Relaxed structures: VSb2

Films of VSb2 with (101) faces were cut to different thicknesses. Each has the bulk's composition, and bare surfaces. The in-plane lattice was held at the bulk's, and all atoms relaxed.

VSb2 (I4/mcm), relaxed in PBEsol (VASP):
{"group": "I4/mcm", "cell": {"a": 6.517, "c": 5.514}, "sites": [["Sb", "8h", 0.1573, 0.3427, 0], ["V", "4a", 0, 0, 0.25]]}

The (101) surface of VSb2 (I4/mcm), 4.2 Å film, relaxed in PBEsol (VASP):
6
Lattice="5.3698 0 0 -1.4154 5.1799 0 0 0 15.8854" pbc="T T F"
Sb 2.085 3.932 6.521
V -0.5 4.445 7.046
Sb 4.717 1.737 7.285
Sb 2.068 1.282 8.6
V 0.5 3.754 8.84
Sb 3.285 4.267 9.364

The (101) surface of VSb2 (I4/mcm), 6.3 Å film, spin-polarized, relaxed in PBEsol (VASP):
9
Lattice="5.3698 0 0 -1.4154 5.1799 0 0 0 17.9901" pbc="T T F"
Sb 1.907 3.93 6.525
Sb 4.795 1.806 7.113
V -0.708 4.49 7.105
Sb 2.205 1.218 8.408
V 0.691 3.538 8.995
Sb 3.425 4.386 9.582
Sb 4.725 1.86 10.877
V 1.979 2.439 10.885
Sb 0.749 4.814 11.465

The (101) surface of VSb2 (I4/mcm), 8.4 Å film, relaxed in PBEsol (VASP):
12
Lattice="5.3698 0 0 -1.4154 5.1799 0 0 0 20.0947" pbc="T T F"
Sb 1.926 3.948 6.497
Sb 4.845 1.793 7.13
V -0.604 4.459 7.12
Sb 2.247 1.221 8.458
V 0.667 3.581 9.006
Sb 3.361 4.311 9.42
Sb 4.84 1.727 10.674
V 2.163 2.456 11.088
Sb 0.584 4.816 11.637
V 3.435 1.579 12.974
Sb 3.355 4.244 12.965
Sb 0.905 2.089 13.598

The (101) surface of VSb2 (I4/mcm), 10.5 Å film, relaxed in PBEsol (VASP):
15
Lattice="5.3698 0 0 -1.4154 5.1799 0 0 0 22.1994" pbc="T T F"
Sb 1.912 3.91 6.485
Sb 4.864 1.769 7.12
V -0.614 4.437 7.128
Sb 2.253 1.202 8.448
V 0.695 3.555 9.034
Sb 3.359 4.308 9.399
Sb 4.826 1.701 10.716
V 2.123 2.478 11.1
Sb 0.66 4.881 11.484
Sb 3.562 4.153 12.8
V 3.538 1.385 13.165
Sb 0.857 2.267 13.751
V 4.733 0.355 15.071
Sb 0.716 4.936 15.079
Sb 3.559 2.652 15.715
